Tetragonal Cs2SnGeI6 from first principles

The starting structure is that of CsSnI3 (Pm-3m), with 1/2 of the Sn replaced by Ge in one ordered arrangement.

How was it computed?
PBEsol: plane-wave DFT (VASP), gave the structure
PBEsol0: hybrid DFT (VASP), at the PBEsol geometry
PET-MAD-S 1.6: machine-learned potential, relaxed for itself

Computing times, on virtual CPUs of a shared server
Method | k-points | One run
PBEsol (VASP) | 4×4×2 | 3.1 min on 1 CPU
PBEsol0 (VASP) | 2×2×1 | 3.8 min on 1 CPU
PET-MAD-S 1.6 | n/a | under 1 s on 1 CPU
One run is the wall time to compute the 10-atom cell from scratch, at fixed geometry with those k-points, plus any analysis of its bands, orbitals and charges, which differs between methods.

A machine-learned potential finds that this structure, once disturbed, distorts and gains at least 23 meV per atom. Spin-orbit coupling is left out of the properties listed below, though the crystal holds I. The formation energy's elemental references include the I2 molecule.

Where are the atoms?
The crystal is tetragonal (P4/mmm). Its primitive cell in extended XYZ format, in Å:
10
Lattice="6.0177 0 0 0 6.0177 0 0 0 11.994" pbc="T T T"
Ge 0 0 5.997
Sn 0 0 0
I 3.009 0 0
I 0 3.009 0
I 0 0 8.914
I 3.009 0 5.997
I 0 3.009 5.997
I 0 0 3.08
Cs 3.009 3.009 8.857
Cs 3.009 3.009 3.137

Sn has 6 I at 3.01 to 3.08 Å; Ge has 6 I at 2.92 to 3.01 Å.

What is known of its stability?
At 0 K, PET-MAD-S 1.6 finds it unstable, with imaginary vibration at the zone centre (down to 99i cm⁻¹).

What does the calculation predict?
Property | Method and value
Band gap (eV) | PBEsol gives 0.00, PBEsol0 gives 1.02
Formation energy (eV/atom) | PBEsol gives −1.050, PET-MAD-S 1.6 gives −1.132
Volume per atom (Å³) | PBEsol gives 43.43, PET-MAD-S 1.6 gives 45.11
Bulk modulus (GPa) | PET-MAD-S 1.6 gives 17

It has no band gap in PBEsol.